Relaxed structures: CoNi3Ge2Si2

In CoNi3Ge2Si2, one Co atom in 4 was replaced by Al, Ir or Pt. All runs used one cell of 32 atoms, in which the atoms and the lattice relaxed.

CoNi3Ge2Si2 (Amm2), relaxed in r2SCAN (our DFT code):
{"group": "Amm2", "cell": {"a": 3.19, "b": 6.376, "c": 9.458}, "sites": [["Co", "2b", 0.5, 0, 0.0774], ["Ge", "4d", 0, 0.2439, 0.1694], ["Ni", "2b", 0.5, 0, 0.5792], ["Ni", "4d", 0, 0.2435, 0.4194], ["Si", "2b", 0.5, 0, 0.3303], ["Si", "2b", 0.5, 0, 0.8355]]}

CoNi3Ge2Si2 (Amm2), relaxed in PBEsol (our DFT code):
{"group": "Amm2", "cell": {"a": 3.171, "b": 6.345, "c": 9.485}, "sites": [["Co", "2b", 0.5, 0, 0.0774], ["Ge", "4d", 0, 0.2445, 0.1692], ["Ni", "2b", 0.5, 0, 0.5785], ["Ni", "4d", 0, 0.2437, 0.4196], ["Si", "2b", 0.5, 0, 0.3305], ["Si", "2b", 0.5, 0, 0.8359]]}

CoNi3Ge2Si2 (Amm2), relaxed in N12 (VASP):
{"group": "Amm2", "cell": {"a": 3.151, "b": 6.331, "c": 9.513}, "sites": [["Co", "2b", 0.5, 0, 0.0782], ["Ge", "4d", 0, 0.2451, 0.1687], ["Ni", "2b", 0.5, 0, 0.579], ["Ni", "4d", 0, 0.2453, 0.4191], ["Si", "2b", 0.5, 0, 0.331], ["Si", "2b", 0.5, 0, 0.8361]]}

CoNi3Ge2Si2 (Amm2), relaxed in r2SCAN+rVV10 (our DFT code):
{"group": "Amm2", "cell": {"a": 3.179, "b": 6.352, "c": 9.444}, "sites": [["Co", "2b", 0.5, 0, 0.0773], ["Ge", "4d", 0, 0.2441, 0.1695], ["Ni", "2b", 0.5, 0, 0.5789], ["Ni", "4d", 0, 0.2435, 0.4196], ["Si", "2b", 0.5, 0, 0.3301], ["Si", "2b", 0.5, 0, 0.8354]]}

CoNi3Ge2Si2 (Amm2), relaxed in HSE06 (our DFT code):
{"group": "Amm2", "cell": {"a": 3.171, "b": 6.361, "c": 9.449}, "sites": [["Co", "2b", 0.5, 0, 0.0773], ["Ge", "4d", 0, 0.2431, 0.1687], ["Ni", "2b", 0.5, 0, 0.5791], ["Ni", "4d", 0, 0.244, 0.4195], ["Si", "2b", 0.5, 0, 0.3306], ["Si", "2b", 0.5, 0, 0.8366]]}

Al substituting for Co in CoNi3Ge2Si2 (Amm2), 1 in 4, relaxed in r2SCAN (our DFT code):
{"group": "Imm2", "cell": {"a": 6.626, "b": 12.526, "c": 9.481}, "sites": [["Al", "2a", 0, 0, 0.9337], ["Co", "2b", 0, 0.5, 0.9221], ["Co", "4d", 0, 0.2433, 0.9205], ["Ge", "8e", 0.2356, 0.3649, 0.3258], ["Ge", "8e", 0.2381, 0.3752, 0.8321], ["Ni", "2a", 0, 0, 0.4268], ["Ni", "2b", 0, 0.5, 0.4169], ["Ni", "4d", 0, 0.2447, 0.4255], ["Ni", "8e", 0.2453, 0.1161, 0.0782], ["Ni", "8e", 0.2479, 0.1247, 0.5804], ["Si", "2a", 0, 0, 0.1894], ["Si", "2a", 0, 0, 0.6644], ["Si", "2b", 0, 0.5, 0.1635], ["Si", "2b", 0, 0.5, 0.6685], ["Si", "4d", 0, 0.2462, 0.1601], ["Si", "4d", 0, 0.2496, 0.6682]]}

Al substituting for Co in CoNi3Ge2Si2 (Amm2), 1 in 4, relaxed in PBEsol (our DFT code):
{"group": "Imm2", "cell": {"a": 6.649, "b": 12.32, "c": 9.519}, "sites": [["Al", "2a", 0, 0, 0.9345], ["Co", "2b", 0, 0.5, 0.9219], ["Co", "4d", 0, 0.2431, 0.9202], ["Ge", "8e", 0.2356, 0.3655, 0.3259], ["Ge", "8e", 0.2387, 0.375, 0.8325], ["Ni", "2a", 0, 0, 0.4269], ["Ni", "2b", 0, 0.5, 0.4175], ["Ni", "4d", 0, 0.2442, 0.4261], ["Ni", "8e", 0.247, 0.1169, 0.0783], ["Ni", "8e", 0.2483, 0.1244, 0.5803], ["Si", "2a", 0, 0, 0.1891], ["Si", "2a", 0, 0, 0.6648], ["Si", "2b", 0, 0.5, 0.1629], ["Si", "2b", 0, 0.5, 0.6679], ["Si", "4d", 0, 0.2463, 0.1592], ["Si", "4d", 0, 0.2499, 0.6678]]}

Al substituting for Co in CoNi3Ge2Si2 (Amm2), 1 in 4, relaxed in N12 (VASP):
{"group": "Imm2", "cell": {"a": 6.512, "b": 12.496, "c": 9.521}, "sites": [["Al", "2a", 0, 0, 0.9336], ["Co", "2b", 0, 0.5, 0.9219], ["Co", "4d", 0, 0.2464, 0.9198], ["Ge", "8e", 0.2375, 0.3663, 0.3263], ["Ge", "8e", 0.2405, 0.3755, 0.8321], ["Ni", "2a", 0, 0, 0.4254], ["Ni", "2b", 0, 0.5, 0.418], ["Ni", "4d", 0, 0.2447, 0.4248], ["Ni", "8e", 0.2477, 0.1245, 0.5808], ["Ni", "8e", 0.2497, 0.1211, 0.0786], ["Si", "2a", 0, 0, 0.1858], ["Si", "2a", 0, 0, 0.6658], ["Si", "2b", 0, 0.5, 0.1637], ["Si", "2b", 0, 0.5, 0.6675], ["Si", "4d", 0, 0.2472, 0.1604], ["Si", "4d", 0, 0.2495, 0.6685]]}

Al substituting for Co in CoNi3Ge2Si2 (Amm2), 1 in 4, relaxed in r2SCAN+rVV10 (our DFT code):
{"group": "Imm2", "cell": {"a": 6.628, "b": 12.42, "c": 9.473}, "sites": [["Al", "2a", 0, 0, 0.934], ["Co", "2b", 0, 0.5, 0.9222], ["Co", "4d", 0, 0.243, 0.9206], ["Ge", "8e", 0.2357, 0.3652, 0.3256], ["Ge", "8e", 0.2384, 0.3751, 0.8322], ["Ni", "2a", 0, 0, 0.4269], ["Ni", "2b", 0, 0.5, 0.4172], ["Ni", "4d", 0, 0.2448, 0.4258], ["Ni", "8e", 0.2459, 0.1162, 0.0781], ["Ni", "8e", 0.2482, 0.1247, 0.5801], ["Si", "2a", 0, 0, 0.1894], ["Si", "2a", 0, 0, 0.6646], ["Si", "2b", 0, 0.5, 0.1635], ["Si", "2b", 0, 0.5, 0.6686], ["Si", "4d", 0, 0.2462, 0.1601], ["Si", "4d", 0, 0.2498, 0.6682]]}

Al substituting for Co in CoNi3Ge2Si2 (Amm2), 1 in 4, relaxed in HSE06 (our DFT code):
{"group": "Imm2", "cell": {"a": 6.564, "b": 12.567, "c": 9.473}, "sites": [["Al", "2a", 0, 0, 0.9348], ["Co", "2b", 0, 0.5, 0.9226], ["Co", "4d", 0, 0.2435, 0.9206], ["Ge", "8e", 0.2348, 0.3646, 0.3256], ["Ge", "8e", 0.2372, 0.3752, 0.8329], ["Ni", "2a", 0, 0, 0.4273], ["Ni", "2b", 0, 0.5, 0.4165], ["Ni", "4d", 0, 0.2455, 0.4265], ["Ni", "8e", 0.2457, 0.1167, 0.0778], ["Ni", "8e", 0.2479, 0.1254, 0.58], ["Si", "2a", 0, 0, 0.1903], ["Si", "2a", 0, 0, 0.664], ["Si", "2b", 0, 0.5, 0.1622], ["Si", "2b", 0, 0.5, 0.6683], ["Si", "4d", 0, 0.2455, 0.1587], ["Si", "4d", 0, 0.2492, 0.6686]]}

Ir substituting for Co in CoNi3Ge2Si2 (Amm2), 1 in 4, relaxed in r2SCAN (our DFT code):
{"group": "Imm2", "cell": {"a": 6.278, "b": 13.1, "c": 9.501}, "sites": [["Co", "2b", 0, 0.5, 0.9228], ["Co", "4d", 0, 0.249, 0.9224], ["Ge", "8e", 0.241, 0.375, 0.831], ["Ge", "8e", 0.2465, 0.3711, 0.3291], ["Ir", "2a", 0, 0, 0.9259], ["Ni", "2a", 0, 0, 0.4199], ["Ni", "2b", 0, 0.5, 0.4199], ["Ni", "4d", 0, 0.2462, 0.4205], ["Ni", "8e", 0.2315, 0.3719, 0.5819], ["Ni", "8e", 0.2443, 0.1251, 0.5803], ["Si", "2a", 0, 0, 0.172], ["Si", "2a", 0, 0, 0.6642], ["Si", "2b", 0, 0.5, 0.164], ["Si", "2b", 0, 0.5, 0.6704], ["Si", "4d", 0, 0.2463, 0.1624], ["Si", "4d", 0, 0.2471, 0.6707]]}

Ir substituting for Co in CoNi3Ge2Si2 (Amm2), 1 in 4, relaxed in PBEsol (our DFT code):
{"group": "Imm2", "cell": {"a": 6.225, "b": 13.065, "c": 9.526}, "sites": [["Co", "2b", 0, 0.5, 0.9226], ["Co", "4d", 0, 0.2487, 0.9223], ["Ge", "8e", 0.2415, 0.3749, 0.8312], ["Ge", "8e", 0.2456, 0.3711, 0.3291], ["Ir", "2a", 0, 0, 0.9263], ["Ni", "2a", 0, 0, 0.4208], ["Ni", "2b", 0, 0.5, 0.4205], ["Ni", "4d", 0, 0.246, 0.4216], ["Ni", "8e", 0.2318, 0.3724, 0.5816], ["Ni", "8e", 0.2454, 0.1251, 0.58], ["Si", "2a", 0, 0, 0.1719], ["Si", "2a", 0, 0, 0.6644], ["Si", "2b", 0, 0.5, 0.1637], ["Si", "2b", 0, 0.5, 0.6701], ["Si", "4d", 0, 0.246, 0.1619], ["Si", "4d", 0, 0.2471, 0.6703]]}

Ir substituting for Co in CoNi3Ge2Si2 (Amm2), 1 in 4, relaxed in N12 (VASP):
{"group": "Imm2", "cell": {"a": 6.224, "b": 12.955, "c": 9.549}, "sites": [["Co", "2b", 0, 0.5, 0.9219], ["Co", "4d", 0, 0.2492, 0.9214], ["Ge", "8e", 0.2426, 0.3751, 0.8315], ["Ge", "8e", 0.2458, 0.371, 0.3294], ["Ir", "2a", 0, 0, 0.9255], ["Ni", "2a", 0, 0, 0.4206], ["Ni", "2b", 0, 0.5, 0.4199], ["Ni", "4d", 0, 0.2461, 0.4212], ["Ni", "8e", 0.2359, 0.3723, 0.5821], ["Ni", "8e", 0.2468, 0.1249, 0.5805], ["Si", "2a", 0, 0, 0.1712], ["Si", "2a", 0, 0, 0.6649], ["Si", "2b", 0, 0.5, 0.1638], ["Si", "2b", 0, 0.5, 0.6694], ["Si", "4d", 0, 0.2469, 0.1619], ["Si", "4d", 0, 0.2474, 0.6697]]}

Ir substituting for Co in CoNi3Ge2Si2 (Amm2), 1 in 4, relaxed in r2SCAN+rVV10 (our DFT code):
{"group": "Imm2", "cell": {"a": 6.243, "b": 13.072, "c": 9.49}, "sites": [["Co", "2b", 0, 0.5, 0.9229], ["Co", "4d", 0, 0.2489, 0.9225], ["Ge", "8e", 0.2413, 0.3749, 0.831], ["Ge", "8e", 0.2461, 0.371, 0.3289], ["Ir", "2a", 0, 0, 0.926], ["Ni", "2a", 0, 0, 0.4203], ["Ni", "2b", 0, 0.5, 0.4203], ["Ni", "4d", 0, 0.2462, 0.4209], ["Ni", "8e", 0.2316, 0.372, 0.5817], ["Ni", "8e", 0.2444, 0.1251, 0.58], ["Si", "2a", 0, 0, 0.1722], ["Si", "2a", 0, 0, 0.6643], ["Si", "2b", 0, 0.5, 0.1641], ["Si", "2b", 0, 0.5, 0.6705], ["Si", "4d", 0, 0.2463, 0.1624], ["Si", "4d", 0, 0.2472, 0.6708]]}

Ir substituting for Co in CoNi3Ge2Si2 (Amm2), 1 in 4, relaxed in HSE06 (our DFT code):
{"group": "Imm2", "cell": {"a": 6.272, "b": 13.006, "c": 9.493}, "sites": [["Co", "2b", 0, 0.5, 0.9231], ["Co", "4d", 0, 0.2489, 0.9225], ["Ge", "8e", 0.24, 0.3748, 0.8319], ["Ge", "8e", 0.247, 0.3709, 0.3293], ["Ir", "2a", 0, 0, 0.9263], ["Ni", "2a", 0, 0, 0.4202], ["Ni", "2b", 0, 0.5, 0.4202], ["Ni", "4d", 0, 0.2465, 0.4205], ["Ni", "8e", 0.2338, 0.3721, 0.5819], ["Ni", "8e", 0.2445, 0.1253, 0.58], ["Si", "2a", 0, 0, 0.172], ["Si", "2a", 0, 0, 0.6644], ["Si", "2b", 0, 0.5, 0.1627], ["Si", "2b", 0, 0.5, 0.6702], ["Si", "4d", 0, 0.2468, 0.1613], ["Si", "4d", 0, 0.2478, 0.6702]]}

Pt substituting for Co in CoNi3Ge2Si2 (Amm2), 1 in 4, relaxed in r2SCAN (our DFT code):
{"group": "Imm2", "cell": {"a": 6.335, "b": 13.063, "c": 9.486}, "sites": [["Co", "2b", 0, 0.5, 0.9228], ["Co", "4d", 0, 0.2503, 0.9215], ["Ge", "8e", 0.2406, 0.3758, 0.831], ["Ge", "8e", 0.2435, 0.3683, 0.3289], ["Ni", "2a", 0, 0, 0.4203], ["Ni", "2b", 0, 0.5, 0.4198], ["Ni", "4d", 0, 0.245, 0.4225], ["Ni", "8e", 0.2361, 0.3726, 0.581], ["Ni", "8e", 0.2466, 0.1245, 0.5808], ["Pt", "2a", 0, 0, 0.9265], ["Si", "2a", 0, 0, 0.1748], ["Si", "2a", 0, 0, 0.6618], ["Si", "2b", 0, 0.5, 0.1655], ["Si", "2b", 0, 0.5, 0.6693], ["Si", "4d", 0, 0.2459, 0.1617], ["Si", "4d", 0, 0.247, 0.6702]]}

Pt substituting for Co in CoNi3Ge2Si2 (Amm2), 1 in 4, relaxed in PBEsol (our DFT code):
{"group": "Imm2", "cell": {"a": 6.275, "b": 13.034, "c": 9.515}, "sites": [["Co", "2b", 0, 0.5, 0.9228], ["Co", "4d", 0, 0.25, 0.9214], ["Ge", "8e", 0.2412, 0.3756, 0.8312], ["Ge", "8e", 0.243, 0.3686, 0.329], ["Ni", "2a", 0, 0, 0.4211], ["Ni", "2b", 0, 0.5, 0.4201], ["Ni", "4d", 0, 0.2448, 0.4232], ["Ni", "8e", 0.2352, 0.3729, 0.5808], ["Ni", "8e", 0.2473, 0.1245, 0.5806], ["Pt", "2a", 0, 0, 0.9273], ["Si", "2a", 0, 0, 0.1747], ["Si", "2a", 0, 0, 0.6621], ["Si", "2b", 0, 0.5, 0.1651], ["Si", "2b", 0, 0.5, 0.6692], ["Si", "4d", 0, 0.2456, 0.1611], ["Si", "4d", 0, 0.2469, 0.67]]}

Pt substituting for Co in CoNi3Ge2Si2 (Amm2), 1 in 4, relaxed in N12 (VASP):
{"group": "Imm2", "cell": {"a": 6.278, "b": 12.904, "c": 9.54}, "sites": [["Co", "2b", 0, 0.5, 0.922], ["Co", "4d", 0, 0.2501, 0.9207], ["Ge", "8e", 0.2422, 0.3757, 0.8316], ["Ge", "8e", 0.2431, 0.3688, 0.3291], ["Ni", "2a", 0, 0, 0.421], ["Ni", "2b", 0, 0.5, 0.4196], ["Ni", "4d", 0, 0.245, 0.4228], ["Ni", "8e", 0.2383, 0.3728, 0.5813], ["Ni", "8e", 0.2486, 0.1245, 0.5809], ["Pt", "2a", 0, 0, 0.927], ["Si", "2a", 0, 0, 0.1743], ["Si", "2a", 0, 0, 0.6624], ["Si", "2b", 0, 0.5, 0.165], ["Si", "2b", 0, 0.5, 0.6687], ["Si", "4d", 0, 0.2462, 0.1612], ["Si", "4d", 0, 0.247, 0.6695]]}

Pt substituting for Co in CoNi3Ge2Si2 (Amm2), 1 in 4, relaxed in r2SCAN+rVV10 (our DFT code):
{"group": "Imm2", "cell": {"a": 6.308, "b": 13.02, "c": 9.473}, "sites": [["Co", "2b", 0, 0.5, 0.923], ["Co", "4d", 0, 0.2502, 0.9217], ["Ge", "8e", 0.2408, 0.3757, 0.831], ["Ge", "8e", 0.2432, 0.3684, 0.3288], ["Ni", "2a", 0, 0, 0.4206], ["Ni", "2b", 0, 0.5, 0.4201], ["Ni", "4d", 0, 0.245, 0.4228], ["Ni", "8e", 0.2361, 0.3727, 0.5808], ["Ni", "8e", 0.2468, 0.1245, 0.5806], ["Pt", "2a", 0, 0, 0.9267], ["Si", "2a", 0, 0, 0.175], ["Si", "2a", 0, 0, 0.6619], ["Si", "2b", 0, 0.5, 0.1656], ["Si", "2b", 0, 0.5, 0.6695], ["Si", "4d", 0, 0.2458, 0.1618], ["Si", "4d", 0, 0.247, 0.6704]]}

Pt substituting for Co in CoNi3Ge2Si2 (Amm2), 1 in 4, relaxed in HSE06 (our DFT code):
{"group": "Imm2", "cell": {"a": 6.341, "b": 12.931, "c": 9.484}, "sites": [["Co", "2b", 0, 0.5, 0.9231], ["Co", "4d", 0, 0.2497, 0.9215], ["Ge", "8e", 0.2395, 0.3756, 0.832], ["Ge", "8e", 0.2437, 0.3683, 0.3291], ["Ni", "2a", 0, 0, 0.4207], ["Ni", "2b", 0, 0.5, 0.4201], ["Ni", "4d", 0, 0.2455, 0.4229], ["Ni", "8e", 0.2385, 0.3729, 0.581], ["Ni", "8e", 0.2471, 0.1248, 0.5804], ["Pt", "2a", 0, 0, 0.9271], ["Si", "2a", 0, 0, 0.175], ["Si", "2a", 0, 0, 0.6616], ["Si", "2b", 0, 0.5, 0.164], ["Si", "2b", 0, 0.5, 0.6691], ["Si", "4d", 0, 0.2461, 0.1604], ["Si", "4d", 0, 0.2475, 0.6697]]}
